Relaxed structures: Zr2Pt2AlBi

Films of Zr2Pt2AlBi with (110) faces were cut to different thicknesses. Each has the bulk's composition, and bare surfaces. The in-plane lattice was held at the bulk's, and all atoms relaxed.

The (110) surface of Zr2Pt2AlBi (I-42d), 4.5 Å film, relaxed in r2SCAN:
12
Lattice="7.785 -0.0018 0 -2.5774 7.3459 0 0 0 15.421" pbc="T T F"
Bi 1.407 7.334 6.189
Zr 3.949 5.503 6.628
Zr 1.433 1.695 6.776
Al 6.275 3.806 6.831
Pt -1.311 6.35 6.772
Pt 3.882 2.852 6.877
Pt -0.011 2.853 8.544
Zr 5.326 1.694 8.645
Al 2.382 3.807 8.59
Pt 2.582 6.349 8.649
Zr 0.057 5.504 8.793
Bi -2.485 7.335 9.232

The (110) surface of Zr2Pt2AlBi (I-42d), 4.5 Å film, relaxed in PBEsol:
12
Lattice="7.7333 0.0002 0 -2.5584 7.2979 0 0 0 15.421" pbc="T T F"
Bi 1.397 7.277 6.203
Zr 3.926 5.475 6.628
Zr 1.406 1.693 6.786
Pt 3.858 2.827 6.847
Al 6.246 3.779 6.833
Pt -1.293 6.317 6.778
Zr 5.273 1.693 8.635
Pt -0.008 2.827 8.574
Al 2.379 3.779 8.587
Pt 2.574 6.317 8.643
Zr 0.059 5.474 8.793
Bi -2.47 7.277 9.218

The (110) surface of Zr2Pt2AlBi (I-42d), 6.7 Å film, relaxed in r2SCAN:
18
Lattice="7.785 -0.0018 0 -2.5774 7.3459 0 0 0 17.6577" pbc="T T F"
Bi 1.392 7.279 6.293
Zr 3.873 5.467 6.645
Zr 1.449 1.776 6.738
Pt -1.31 6.287 6.668
Pt 3.883 2.858 6.798
Al 6.286 3.788 6.804
Pt 0.067 2.833 8.71
Bi 7.755 0.02 8.829
Zr 5.185 1.842 8.829
Al 2.595 3.678 8.829
Zr 0.059 5.477 8.829
Pt 2.556 6.344 8.948
Al 3.713 0.159 10.853
Pt 3.796 2.734 10.859
Zr 4.011 5.39 10.92
Zr 1.33 1.88 11.013
Pt -1.159 6.5 10.99
Bi -1.201 3.622 11.365

The (110) surface of Zr2Pt2AlBi (I-42d), 6.7 Å film, relaxed in PBEsol:
18
Lattice="7.7333 0.0002 0 -2.5584 7.2979 0 0 0 17.6577" pbc="T T F"
Bi 1.389 7.235 6.317
Zr 1.431 1.762 6.749
Zr 3.853 5.436 6.66
Pt -1.294 6.256 6.666
Pt 3.858 2.832 6.799
Al 6.254 3.759 6.813
Pt 0.062 2.816 8.719
Bi 7.708 0.018 8.829
Zr 5.147 1.834 8.829
Al 2.576 3.657 8.829
Zr 0.05 5.448 8.829
Pt 2.538 6.308 8.938
Al 3.697 0.153 10.845
Pt 3.779 2.721 10.859
Zr 3.985 5.365 10.909
Zr 1.319 1.863 10.998
Pt -1.157 6.449 10.992
Bi -1.194 3.593 11.341

The (110) surface of Zr2Pt2AlBi (I-42d), 8.9 Å film, relaxed in r2SCAN:
24
Lattice="7.785 -0.0018 0 -2.5774 7.3459 0 0 0 19.8944" pbc="T T F"
Bi 1.399 7.288 6.236
Zr 3.898 5.456 6.625
Zr 1.452 1.795 6.685
Pt -1.311 6.337 6.727
Pt 3.877 2.848 6.816
Al 6.28 3.798 6.846
Pt 0.095 2.838 8.662
Zr 5.126 1.778 8.831
Al 2.608 3.684 8.839
Zr 0.101 5.539 8.816
Bi 7.761 0.036 8.903
Pt 2.563 6.342 8.875
Pt 3.852 2.669 11.019
Bi 6.473 3.709 10.991
Al 3.897 0.011 11.055
Zr 1.39 1.866 11.079
Zr 3.837 5.451 11.064
Pt -1.194 6.511 11.232
Al 7.568 0.125 13.049
Pt 2.588 6.521 13.079
Pt -0.022 2.664 13.167
Zr 0.164 5.468 13.21
Zr 5.187 1.783 13.27
Bi 2.688 3.615 13.659

The (110) surface of Zr2Pt2AlBi (I-42d), 8.9 Å film, relaxed in PBEsol:
24
Lattice="7.7333 0.0002 0 -2.5584 7.2979 0 0 0 19.8944" pbc="T T F"
Bi 1.391 7.242 6.268
Zr 3.872 5.43 6.647
Zr 1.435 1.778 6.702
Pt -1.298 6.302 6.727
Pt 3.856 2.824 6.821
Al 6.246 3.774 6.863
Pt 0.093 2.815 8.676
Zr 5.098 1.771 8.837
Al 2.592 3.66 8.848
Zr 0.092 5.504 8.825
Bi 7.713 0.032 8.909
Pt 2.546 6.306 8.878
Al 3.871 0.011 11.046
Pt 3.826 2.657 11.017
Bi 6.434 3.68 10.986
Zr 1.371 1.856 11.069
Zr 3.819 5.42 11.057
Pt -1.186 6.464 11.218
Al 7.525 0.125 13.031
Pt 2.577 6.473 13.074
Zr 5.151 1.781 13.247
Pt -0.019 2.653 13.167
Zr 0.155 5.427 13.193
Bi 2.67 3.593 13.626

The (110) surface of Zr2Pt2AlBi (I-42d), 11.2 Å film, relaxed in r2SCAN:
30
Lattice="7.785 -0.0018 0 -2.5774 7.3459 0 0 0 22.1311" pbc="T T F"
Bi 1.395 7.289 6.24
Zr 3.88 5.451 6.602
Zr 1.453 1.807 6.689
Pt -1.306 6.317 6.69
Pt 3.867 2.853 6.819
Al 6.262 3.793 6.831
Pt 0.084 2.829 8.675
Bi 7.758 0.024 8.842
Zr 5.129 1.778 8.832
Zr 0.096 5.519 8.797
Al 2.609 3.684 8.858
Pt 2.565 6.339 8.881
Pt 3.838 2.663 10.982
Zr 1.342 1.807 11.066
Bi -1.286 3.671 11.066
Zr 3.871 5.532 11.066
Pt -1.216 6.515 11.149
Al 1.324 7.339 11.066
Zr 5.213 1.754 13.335
Bi 2.57 3.689 13.289
Zr 0.045 5.589 13.299
Pt 2.678 6.499 13.25
Al 5.198 7.335 13.273
Pt -0.038 2.657 13.456
Al 6.304 3.852 15.3
Pt -1.387 6.425 15.312
Zr 1.379 1.703 15.442
Pt 3.995 2.812 15.441
Zr 3.952 5.551 15.529
Bi 1.394 7.288 15.891

The (110) surface of Zr2Pt2AlBi (I-42d), 11.2 Å film, relaxed in PBEsol:
30
Lattice="7.7333 0.0002 0 -2.5584 7.2979 0 0 0 22.1311" pbc="T T F"
Bi 1.388 7.243 6.279
Zr 3.859 5.428 6.633
Zr 1.432 1.79 6.707
Pt -1.293 6.291 6.704
Pt 3.845 2.829 6.832
Al 6.229 3.772 6.858
Pt 0.083 2.806 8.693
Zr 5.102 1.77 8.842
Zr 0.089 5.485 8.815
Bi 7.709 0.021 8.861
Al 2.591 3.661 8.872
Pt 2.548 6.302 8.889
Pt 3.818 2.648 10.981
Zr 1.33 1.799 11.066
Bi -1.274 3.645 11.066
Zr 3.853 5.494 11.066
Al 1.32 7.29 11.066
Pt -1.207 6.468 11.15
Pt 2.658 6.457 13.242
Zr 5.175 1.751 13.316
Bi 2.56 3.665 13.27
Zr 0.047 5.546 13.289
Al 5.165 7.291 13.26
Pt -0.033 2.642 13.438
Al 6.263 3.821 15.273
Pt -1.368 6.382 15.299
Zr 1.372 1.705 15.424
Pt 3.956 2.788 15.427
Zr 3.917 5.509 15.498
Bi 1.387 7.241 15.852
